IrNiSi4 (P4/mmm)

This crystal was built from CoNiSi4 (P4/mmm; itself made from CoSi2 by substitution) by replacing Co by Ir.

We optimised the atoms and lattice with plane-wave PBEsol in VASP, keeping the symmetry. For comparison we relaxed it with the machine-learned potential MACE-MPA-0 and PBE (GPAW).

Computing times, on virtual CPUs of a shared server
Method | k-points | One run
PBEsol (VASP) | 10×10×7 | not given
PBE (GPAW) | 10×10×7 | 3.9 min on 2 CPUs
r2SCAN (Quantum ESPRESSO) | 10×10×7 | not given
MACE-MPA-0 | n/a | under 1 s on 1 CPU
One run is the wall time to compute the 6-atom cell from scratch, at fixed geometry with those k-points, plus any analysis of its bands, orbitals and charges, which differs between methods.

The density of states is a broadened average over interpolated bands, and can be 20% or more from the value at the Fermi level itself. The properties listed below are for a state with no moment on Ni.

The crystal is tetragonal (P4/mmm). Its primitive cell in POSCAR format:
IrNiSi4
1.0
3.9225 0 0
0 3.9225 0
0 0 5.5061
Si Ir Ni
4 1 1
Direct
0.5 0 0.7366
0.5 0 0.2634
0 0.5 0.2634
0 0.5 0.7366
0 0 0
0.5 0.5 0.5

Formation energy (eV/atom): PBEsol gives −0.534, MACE-MPA-0 gives −0.445, PBE gives −0.438
Volume per atom (Å³): PBEsol gives 14.12, MACE-MPA-0 gives 14.52, PBE gives 14.53
Bulk modulus (GPa): PBEsol gives 181, MACE-MPA-0 gives 170
Density of states at E_F (states/eV per atom): PBEsol gives 0.18, PBE gives 0.19
Shear modulus (GPa): PBEsol gives 52, MACE-MPA-0 gives 40
Debye temperature from elasticity (K): PBEsol gives 376, MACE-MPA-0 gives 332
Highest phonon at Γ (cm⁻¹): PBEsol gives 425, MACE-MPA-0 gives 362

It has no band gap in PBEsol.

At 0 K, PBEsol finds no imaginary vibration at the zone centre.